Tetragonal Ti2ScAlO6 from first principles

This crystal was derived from Bi2FeAlO6 (P2/m; itself made from BiFeO3 by substitution) by replacing Fe by Sc, then replacing Bi by Ti.

Method
The geometry is from PBE (Quantum ESPRESSO, 80 Ry cutoff) under symmetry constraints. Single-point runs followed with r2SCAN (GPAW) and PBEsol (GPAW). Values from the machine-learned potential MACE-MPA-0 follow a separate relaxation.

Computing times, on virtual CPUs of a shared server
Method | k-points | One run
PBE (Quantum ESPRESSO) | 8×5×5 | not given
PBEsol (GPAW) | 8×5×5 | 5.1 min on 2 CPUs
r2SCAN (GPAW) | 8×5×5 | 6.8 min on 8 CPUs
MACE-MPA-0 | n/a | under 1 s on 1 CPU
One run is the wall time to compute the 10-atom cell from scratch, at fixed geometry with those k-points, plus any analysis of its bands, orbitals and charges, which differs between methods.

A machine-learned potential finds that this structure, once disturbed, distorts and gains at least 765 meV per atom. The density of states is a broadened average over interpolated bands, and can be 20% or more from the value at the Fermi level itself. PBE often misses the gap of magnetic compounds like this one. The spins were started parallel, and another order may lie lower.

Structure
{"space_group": "P4/mmm (No. 123)", "abc_angstrom": [5.339, 5.339, 3.843], "angles": [90, 90, 90], "sites": [["O", "1a", 0, 0, 0], ["O", "4k", 0.2622, 0.2622, 0.5], ["O", "1c", 0.5, 0.5, 0], ["Al", "1d", 0.5, 0.5, 0.5], ["Sc", "1b", 0, 0, 0.5], ["Ti", "2f", 0, 0.5, 0]]}

Stability
At 0 K, MACE-MPA-0 finds it unstable, with imaginary vibration at the zone centre (down to 395i cm⁻¹).

Properties
Property | PBE | MACE-MPA-0 | r2SCAN | PBEsol
Formation energy (eV/atom) | −2.097 | −2.254 | n/a | n/a
Spin moment per atom (μB) | 0.20 | n/a | 0.20 | 0.20
Volume per atom (Å³) | 10.95 | 11.01 | n/a | n/a
Density of states at E_F (states/eV per atom) | 0.58 | n/a | 0.46 | 0.70

It has no band gap in PBE, and the states at the Fermi level are mainly Ti d.